Computed properties of Zr4AuGa (P4/mcc)

The starting structure is a calculated one from the Alexandria database (agm005879557).

How was it computed?
We optimised the atoms and lattice with plane-wave r2SCAN in our DFT code, keeping the symmetry. We then ran the hybrid HSE06 (our DFT code) on the result. For comparison we relaxed it with PBEsol (our DFT code) and the machine-learned potential PET-OMat-S.

Computing times, on virtual CPUs of a shared AMD EPYC server
Method | k-points | One run
r2SCAN (our DFT code) | 5×5×6 | 61 s on 1 CPU
r2SCAN (VASP) | 5×5×6 | not given
PBEsol (our DFT code) | 5×5×6 | 38 s on 1 CPU
r2SCAN+SOC (our DFT code) | 5×5×6 | 80 s on 2 CPUs
HSE06 (our DFT code) | 5×5×6 | 1.8 min on 8 CPUs
PET-OMat-S | n/a | under 1 s on 1 CPU
One run is the wall time to compute the 12-atom cell from scratch, at fixed geometry with those k-points, plus any analysis of its bands, orbitals and charges, which differs between methods.

HSE06 tends to make a metal's bands too wide and its moments too large, so a GGA is often nearer to measurement. The density of states is a broadened average over interpolated bands, and can be 20% or more from the value at the Fermi level itself.

What does the calculation predict?
Property | r2SCAN | HSE06 | PBEsol | PET-OMat-S
Formation energy (eV/atom) | −0.464 | n/a | −0.445 | −0.406
Volume per atom (Å³) | 20.78 | n/a | 20.13 | 20.90
Bulk modulus (GPa) | n/a | n/a | 125 | 103
Density of states within 0.4 eV of E_F (states/eV per atom) | 1.11 | 0.93 | 1.18 | n/a
Shear modulus (GPa) | n/a | n/a | 38 | 20
Debye temperature from elasticity (K) | n/a | n/a | 259 | 191
Highest phonon at Γ (cm⁻¹) | n/a | n/a | 228 | 212

It has no band gap in r2SCAN, and the states at the Fermi level are mainly Zr d. It has none in HSE06 either.

What is known of its stability?
At 0 K, PBEsol finds no imaginary vibration at the zone centre.

Where are the atoms?
The crystal is tetragonal (P4/mcc). Its primitive cell in extended XYZ format, in Å:
12
Lattice="6.7861 0 0 0 6.7861 0 0 0 5.4141" pbc="T T T"
Ga 3.393 3.393 1.354
Ga 3.393 3.393 4.061
Zr 1.069 2.369 0
Zr 5.717 4.417 0
Zr 4.417 1.069 0
Zr 2.369 5.717 0
Zr 1.069 4.417 2.707
Zr 5.717 2.369 2.707
Zr 4.417 5.717 2.707
Zr 2.369 1.069 2.707
Au 0 0 1.354
Au 0 0 4.061